Relaxed structures: Rb2MnI6

One point defect at a time was put into Rb2MnI6: I-on-Mn antisite; I vacancy; Rb interstitial. The perfect cell has 36 atoms. Its lattice was held, and the atoms relaxed.

A neutral I-on-Mn antisite in Rb2MnI6 (Fm-3m), 36-atom cell, spin-polarized, relaxed in r2SCAN:
36
Lattice="0 0 11.3478 0 11.3478 0 -11.3478 0 0" pbc="T T T"
I -8.4 5.694 0.026
I -0.004 8.428 0.227
I -2.901 0.032 0.845
I -5.62 5.684 2.736
I -5.859 0.013 2.885
I -10.493 0.136 2.894
Rb -8.292 3.054 2.88
I -0.028 5.491 2.939
Rb -8.372 8.362 2.873
Rb -2.897 3 3.03
Rb -2.9 8.312 2.959
I -11.31 8.37 5.489
I -2.892 11.302 5.48
I -8.605 5.646 5.618
I -5.708 8.603 5.649
Mn -5.673 -0.001 5.666
I -5.639 2.742 5.683
I -2.742 5.699 5.714
Mn 0 5.673 5.666
I -0.037 2.975 5.843
I -8.455 0.044 5.852
Rb -8.45 8.345 8.303
Rb -8.447 3.034 8.373
I -11.319 5.854 8.393
I -0.853 11.209 8.438
I -5.487 11.333 8.447
Rb -2.974 2.984 8.459
Rb -3.055 8.292 8.452
I -5.727 5.662 8.596
I -8.446 11.314 10.487
I -11.343 2.918 11.106
I 0 -0.001 11.34
I -5.691 2.969 11.343
Mn -5.673 5.673 11.34
I -2.946 5.651 11.307
I -5.656 8.377 11.337

A neutral I-on-Mn antisite in Rb2MnI6 (Fm-3m), 36-atom cell, spin-polarized, relaxed in PBEsol:
36
Lattice="0 0 11.063 0 11.063 0 -11.063 0 0" pbc="T T T"
I -8.201 5.548 0.018
I -0.001 8.16 0.236
I -2.897 0.023 0.798
I -5.483 5.544 2.678
I -5.723 0.006 2.82
Rb -8.106 2.974 2.783
Rb -8.176 8.149 2.791
I -10.253 0.121 2.892
Rb -2.806 2.925 2.929
I -0.022 5.371 2.851
Rb -2.813 8.102 2.875
I -2.825 11.023 5.331
I -11.032 8.172 5.374
Mn -5.531 -0.001 5.524
I -5.501 2.684 5.532
I -8.378 5.509 5.479
Mn 0 5.53 5.524
I -5.56 8.377 5.516
I -2.684 5.552 5.568
I -8.237 0.038 5.717
I -0.03 2.889 5.673
Rb -8.256 8.136 8.119
Rb -8.249 2.959 8.173
I -11.04 5.689 8.196
I -0.809 10.94 8.155
I -5.339 11.055 8.228
Rb -2.886 2.912 8.257
Rb -2.956 8.087 8.265
I -5.579 5.517 8.37
I -8.165 11.038 10.25
I -11.061 2.901 10.811
I -2.861 5.513 11.03
I -5.519 8.179 11.049
I 0 -0.001 11.055
I -5.543 2.882 11.061
Mn -5.531 5.53 11.055

A neutral I vacancy in Rb2MnI6 (Fm-3m), 36-atom cell, spin-polarized, relaxed in r2SCAN:
{"group": "P4mm", "cell": {"a": 11.348, "c": 11.348}, "sites": [["I", "1a", 0, 0, 0.243], ["I", "1a", 0, 0, 0.7627], ["I", "1b", 0.5, 0.5, 0.2555], ["I", "2c", 0, 0.5, 0.2627], ["I", "2c", 0, 0.5, 0.7427], ["I", "4e", 0, 0.2401, 0.0035], ["I", "4e", 0, 0.2597, 0.5007], ["I", "4f", 0.2402, 0.5, 0.5068], ["I", "4f", 0.2662, 0.5, 0.976], ["Mn", "1a", 0, 0, 0.004], ["Mn", "1b", 0.5, 0.5, 0.0152], ["Mn", "2c", 0, 0.5, 0.5039], ["Rb", "4d", 0.2404, 0.2404, 0.7473], ["Rb", "4d", 0.2524, 0.2524, 0.2511]]}

A neutral I vacancy in Rb2MnI6 (Fm-3m), 36-atom cell, spin-polarized, relaxed in PBEsol:
{"group": "P4mm", "cell": {"a": 11.063, "c": 11.063}, "sites": [["I", "1a", 0, 0, 0.244], ["I", "1a", 0, 0, 0.7614], ["I", "1b", 0.5, 0.5, 0.2578], ["I", "2c", 0, 0.5, 0.2614], ["I", "2c", 0, 0.5, 0.7439], ["I", "4e", 0, 0.2412, 0.0031], ["I", "4e", 0, 0.2586, 0.5004], ["I", "4f", 0.2414, 0.5, 0.5057], ["I", "4f", 0.2649, 0.5, 0.9782], ["Mn", "1a", 0, 0, 0.0038], ["Mn", "1b", 0.5, 0.5, 0.0176], ["Mn", "2c", 0, 0.5, 0.5038], ["Rb", "4d", 0.2412, 0.2412, 0.7475], ["Rb", "4d", 0.2514, 0.2514, 0.2497]]}

A neutral Rb interstitial in Rb2MnI6 (Fm-3m), 36-atom cell, spin-polarized, relaxed in r2SCAN:
{"group": "Cmm2", "cell": {"a": 16.048, "b": 16.048, "c": 11.348}, "sites": [["I", "4d", 0.2178, 0.5, 0.2338], ["I", "4d", 0.2253, 0, 0.7564], ["I", "4e", 0, 0.2253, 0.7436], ["I", "4e", 0, 0.2822, 0.2662], ["I", "8f", 0.1194, 0.1284, 0.4766], ["I", "8f", 0.126, 0.3632, 0.5377], ["I", "8f", 0.1284, 0.1194, 0.0234], ["I", "8f", 0.1368, 0.374, 0.9623], ["Mn", "4d", 0.2477, 0, 0.9949], ["Mn", "4e", 0, 0.2477, 0.505], ["Rb", "2a", 0, 0, 0.25], ["Rb", "2a", 0, 0, 0.7502], ["Rb", "2b", 0, 0.5, 0.1105], ["Rb", "2b", 0, 0.5, 0.3895], ["Rb", "2b", 0, 0.5, 0.75], ["Rb", "4c", 0.25, 0.25, 0.25], ["Rb", "4c", 0.25, 0.25, 0.75]]}

A neutral Rb interstitial in Rb2MnI6 (Fm-3m), 36-atom cell, spin-polarized, relaxed in PBEsol:
{"group": "Cmm2", "cell": {"a": 15.645, "b": 15.645, "c": 11.063}, "sites": [["I", "4d", 0.22, 0.5, 0.2346], ["I", "4d", 0.2275, 0, 0.7551], ["I", "4e", 0, 0.2275, 0.7449], ["I", "4e", 0, 0.28, 0.2653], ["I", "8f", 0.1199, 0.1272, 0.4788], ["I", "8f", 0.1272, 0.3627, 0.5355], ["I", "8f", 0.1272, 0.1199, 0.0212], ["I", "8f", 0.1373, 0.3728, 0.9644], ["Mn", "4d", 0.2471, 0, 0.9947], ["Mn", "4e", 0, 0.2471, 0.5053], ["Rb", "2a", 0, 0, 0.25], ["Rb", "2a", 0, 0, 0.7502], ["Rb", "2b", 0, 0.5, 0.1107], ["Rb", "2b", 0, 0.5, 0.3893], ["Rb", "2b", 0, 0.5, 0.75], ["Rb", "4c", 0.25, 0.25, 0.25], ["Rb", "4c", 0.25, 0.25, 0.75]]}
